Relaxed structures: ZrIrPt2

One point defect at a time was put into ZrIrPt2: Zr vacancy; Pt vacancy; N interstitial. The perfect cell has 32 atoms. Its lattice was held, and the atoms relaxed.

ZrIrPt2 (P4/mmm), relaxed in r2SCAN:
{"group": "P4/mmm", "cell": {"a": 3.967, "c": 4.052}, "sites": [["Ir", "1c", 0.5, 0.5, 0], ["Pt", "2e", 0, 0.5, 0.5], ["Zr", "1a", 0, 0, 0]]}

ZrIrPt2 (P4/mmm), relaxed in PBEsol:
{"group": "P4/mmm", "cell": {"a": 3.944, "c": 4.026}, "sites": [["Ir", "1c", 0.5, 0.5, 0], ["Pt", "2e", 0, 0.5, 0.5], ["Zr", "1a", 0, 0, 0]]}

ZrIrPt2 (P4/mmm), relaxed in r2SCAN+rVV10:
{"group": "P4/mmm", "cell": {"a": 3.954, "c": 4.039}, "sites": [["Ir", "1c", 0.5, 0.5, 0], ["Pt", "2e", 0, 0.5, 0.5], ["Zr", "1a", 0, 0, 0]]}

A neutral Zr vacancy in ZrIrPt2 (P4/mmm), 32-atom cell, relaxed in r2SCAN:
{"group": "I4/mmm", "cell": {"a": 11.221, "c": 8.104}, "sites": [["Ir", "8i", 0, 0.2475, 0], ["Ir", "8j", 0, 0.2497, 0.5], ["Pt", "16k", 0.1256, 0.3744, 0.25], ["Pt", "16m", 0.1229, 0.1229, 0.2436], ["Zr", "2b", 0, 0, 0.5], ["Zr", "4c", 0, 0.5, 0], ["Zr", "8h", 0.2471, 0.2471, 0.5]]}

A neutral Zr vacancy in ZrIrPt2 (P4/mmm), 32-atom cell, relaxed in PBEsol:
{"group": "I4/mmm", "cell": {"a": 11.155, "c": 8.052}, "sites": [["Ir", "8i", 0, 0.2473, 0], ["Ir", "8j", 0, 0.2495, 0.5], ["Pt", "16k", 0.1256, 0.3744, 0.25], ["Pt", "16m", 0.123, 0.123, 0.2441], ["Zr", "2b", 0, 0, 0.5], ["Zr", "4c", 0, 0.5, 0], ["Zr", "8h", 0.2473, 0.2473, 0.5]]}

A neutral Pt vacancy in ZrIrPt2 (P4/mmm), 32-atom cell, relaxed in r2SCAN:
{"group": "Fmmm", "cell": {"a": 8.104, "b": 15.869, "c": 15.869}, "sites": [["Ir", "16k", 0.25, 0.1241, 0.25], ["Ir", "16o", 0.249, 0.1262, 0.5], ["Pt", "4a", 0, 0, 0], ["Pt", "8c", 0, 0.25, 0.25], ["Pt", "8h", 0, 0.2486, 0.5], ["Pt", "8i", 0, 0, 0.2502], ["Pt", "16m", 0, 0.1236, 0.3767], ["Pt", "16m", 0, 0.1242, 0.1251], ["Zr", "16j", 0.25, 0.25, 0.1265], ["Zr", "16n", 0.2425, 0, 0.3796]]}

A neutral Pt vacancy in ZrIrPt2 (P4/mmm), 32-atom cell, relaxed in PBEsol:
{"group": "Fmmm", "cell": {"a": 8.052, "b": 15.776, "c": 15.776}, "sites": [["Ir", "16k", 0.25, 0.124, 0.25], ["Ir", "16o", 0.2491, 0.1263, 0.5], ["Pt", "4a", 0, 0, 0], ["Pt", "8c", 0, 0.25, 0.25], ["Pt", "8h", 0, 0.2488, 0.5], ["Pt", "8i", 0, 0, 0.2501], ["Pt", "16m", 0, 0.1239, 0.3766], ["Pt", "16m", 0, 0.1242, 0.1251], ["Zr", "16j", 0.25, 0.25, 0.1263], ["Zr", "16n", 0.2424, 0, 0.3796]]}

A neutral N interstitial in ZrIrPt2 (P4/mmm), 32-atom cell, relaxed in r2SCAN:
{"group": "Fmmm", "cell": {"a": 8.104, "b": 15.869, "c": 15.869}, "sites": [["Ir", "8i", 0, 0, 0.1299], ["Ir", "8i", 0, 0, 0.3759], ["Ir", "16m", 0, 0.2496, 0.3739], ["N", "4a", 0, 0, 0], ["Pt", "8d", 0.25, 0, 0.25], ["Pt", "8e", 0.25, 0.25, 0], ["Pt", "8f", 0.25, 0.25, 0.25], ["Pt", "8g", 0.2376, 0, 0.5], ["Pt", "32p", 0.249, 0.1256, 0.3743], ["Zr", "8h", 0, 0.1271, 0.5], ["Zr", "8h", 0, 0.1343, 0], ["Zr", "16m", 0, 0.1259, 0.2502]]}

A neutral N interstitial in ZrIrPt2 (P4/mmm), 32-atom cell, relaxed in PBEsol:
{"group": "Fmmm", "cell": {"a": 8.052, "b": 15.776, "c": 15.776}, "sites": [["Ir", "8i", 0, 0, 0.1241], ["Ir", "8i", 0, 0, 0.3704], ["Ir", "16m", 0, 0.2495, 0.1261], ["N", "4b", 0, 0, 0.5], ["Pt", "8d", 0.25, 0, 0.25], ["Pt", "8e", 0.25, 0.25, 0], ["Pt", "8f", 0.25, 0.25, 0.25], ["Pt", "8g", 0.2385, 0, 0], ["Pt", "32p", 0.249, 0.1256, 0.1258], ["Zr", "8h", 0, 0.1271, 0], ["Zr", "8h", 0, 0.1343, 0.5], ["Zr", "16m", 0, 0.1259, 0.2497]]}

A neutral N interstitial in ZrIrPt2 (P4/mmm), 32-atom cell, relaxed in r2SCAN+rVV10:
{"group": "Fmmm", "cell": {"a": 8.077, "b": 15.816, "c": 15.816}, "sites": [["Ir", "8i", 0, 0, 0.13], ["Ir", "8i", 0, 0, 0.3758], ["Ir", "16m", 0, 0.2495, 0.3739], ["N", "4a", 0, 0, 0], ["Pt", "8d", 0.25, 0, 0.25], ["Pt", "8e", 0.25, 0.25, 0], ["Pt", "8f", 0.25, 0.25, 0.25], ["Pt", "8g", 0.2377, 0, 0.5], ["Pt", "32p", 0.2491, 0.1256, 0.3743], ["Zr", "8h", 0, 0.1271, 0.5], ["Zr", "8h", 0, 0.1344, 0], ["Zr", "16m", 0, 0.1259, 0.2503]]}
